V3Co4Zn (R-3m)

This crystal was built from Ti3Co4Zn (R-3m) by replacing Ti by V.

r2SCAN: meta-GGA DFT (our DFT code), gave the structure
PBEsol: plane-wave DFT (our DFT code), relaxed for itself
MACE-MPA-0: machine-learned potential, relaxed for itself
BEEF-vdW: plane-wave DFT (VASP), at the r2SCAN geometry

Computing times, on virtual CPUs of a shared AMD EPYC server
Method | k-points | One run
r2SCAN (our DFT code) | 11×11×11 | 1.7 min on 2 CPUs
PBEsol (our DFT code) | 11×11×11 | 2.6 min on 1 CPU
BEEF-vdW (VASP) | 11×11×11 | not given
r2SCAN+rVV10 (our DFT code) | 11×11×11 | 58 s on 2 CPUs
MACE-MPA-0 | n/a | under 1 s on 1 CPU
PBEsol+DMFT (w2dynamics) | 10×10×10 | not given
One run is the wall time to compute the 8-atom cell from scratch, at fixed geometry with those k-points, plus any analysis of its bands, orbitals and charges, which differs between methods. DMFT's k-points and times are for primitive cells, which can have fewer atoms, and one run covers its bands and all the iterations of its loop.

r2SCAN tends to overstate a metal's moments. BEEF-vdW is a GGA with nonlocal correlation for dispersion forces, fitted with surface chemistry in mind. The density of states is a broadened average over interpolated bands, and can be 20% or more from the value at the Fermi level itself. The spins were started parallel, and another order may lie lower.

{"space_group": "R-3m (No. 166, hexagonal axes)", "abc_angstrom": [4.051, 4.051, 19.868], "angles": [90, 90, 120], "sites": [["V", "3a", 0, 0, 0], ["V", "6c", 0, 0, 0.2461], ["Co", "6c", 0, 0, 0.1206], ["Co", "6c", 0, 0, 0.3716], ["Zn", "3b", 0, 0, 0.5]]}

At 0 K, r2SCAN finds no imaginary vibration at the zone centre.

Property | r2SCAN | PBEsol | MACE-MPA-0 | BEEF-vdW
Formation energy (eV/atom) | −0.154 | −0.142 | −0.122 | n/a
Spin moment per atom (μB) | 0.63 | 0.62 | n/a | 0.63
Volume per atom (Å³) | 11.77 | 11.49 | 11.91 | n/a
Bulk modulus (GPa) | n/a | 222 | 174 | n/a
Density of states at E_F (states/eV per atom) | 0.60 | 0.85 | n/a | 0.77
Shear modulus (GPa) | n/a | 85 | 37 | n/a
Debye temperature from elasticity (K) | n/a | 477 | 321 | n/a
Highest phonon at Γ (cm⁻¹) | 288 | 281 | 241 | n/a

It has no band gap in r2SCAN, and the states at the Fermi level are mainly V d and Co d. The hybrid HSE06 in our DFT code has no result, as its electronic state failed the program's own checks. Dynamical mean-field theory (PBEsol+DMFT in w2dynamics; U = 7.3 eV and J = 0.88 eV on Co d; U = 4.9 eV and J = 0.64 eV on V d) describes the paramagnet at 600 K. Such results depend on U and J. The paramagnet is a metal whose quasiparticles are damped, so its mass enhancement is rough. It has a mass enhancement of 2.0 and unscreened d moments of up to 0.8 μB.